Trigonal Mg3Pb3S5Se from first principles

The starting structure is that of PbS (Fm-3m), with 1/6 of the S replaced by Se and 1/2 of the Pb replaced by Mg in one ordered arrangement.

The geometry is from PBEsol (VASP, 450 eV cutoff) under symmetry constraints. Single-point runs followed with the hybrid HSE06@PBE (GPAW). Values from the machine-learned potential PET-OMAD-S follow a separate relaxation.

Computing times, on virtual CPUs of a shared server
Method | k-points | One run
PBEsol (VASP) | 9×9×2 | not given
HSE06@PBE (GPAW) | 5×5×1 | 2.1 min on 4 CPUs
PET-OMAD-S | n/a | under 1 s on 1 CPU
One run is the wall time to compute the 12-atom cell from scratch, at fixed geometry with those k-points, plus any analysis of its bands, orbitals and charges, which differs between methods.

The HSE06@PBE k-mesh misses a band edge, which was reached by a step of 0.48 eV along the PBEsol bands. Spin-orbit coupling is left out of the properties listed below, though the crystal holds Pb. The formation energy's elemental references include the S8 molecule.

data_Mg3Pb3S5Se
_symmetry_space_group_name_H-M 'P3m1'
_symmetry_Int_Tables_number 156
_cell_length_a 3.925
_cell_length_b 3.925
_cell_length_c 19.741
_cell_angle_alpha 90
_cell_angle_beta 90
_cell_angle_gamma 120
loop_
_atom_site_label
_atom_site_fract_x
_atom_site_fract_y
_atom_site_fract_z
Mg1 0 0 0.9978
Mg2 0.3333 0.6667 0.3265
Mg3 0.3333 0.6667 0.8517
S1 0.3333 0.6667 0.0662
S2 0 0 0.2553
S3 0.6667 0.3333 0.3953
S4 0.3333 0.6667 0.582
S5 0.6667 0.3333 0.9235
Se1 0 0 0.7746
Pb1 0.6667 0.3333 0.1616
Pb2 0 0 0.4909
Pb3 0.6667 0.3333 0.6746

Method | Band gap (eV) | Formation energy (eV/atom) | Volume per atom (Å³) | Bulk modulus (GPa)
PBEsol | 0.47 | −0.942 | 21.94 | n/a
HSE06@PBE | 0.91 | n/a | n/a | n/a
PET-OMAD-S | n/a | −0.954 | 21.87 | 62

In PBEsol the gap is indirect; the valence edge is mainly S p and Pb s.

At 0 K, PET-OMAD-S finds no imaginary vibration in a supercell of 48 atoms.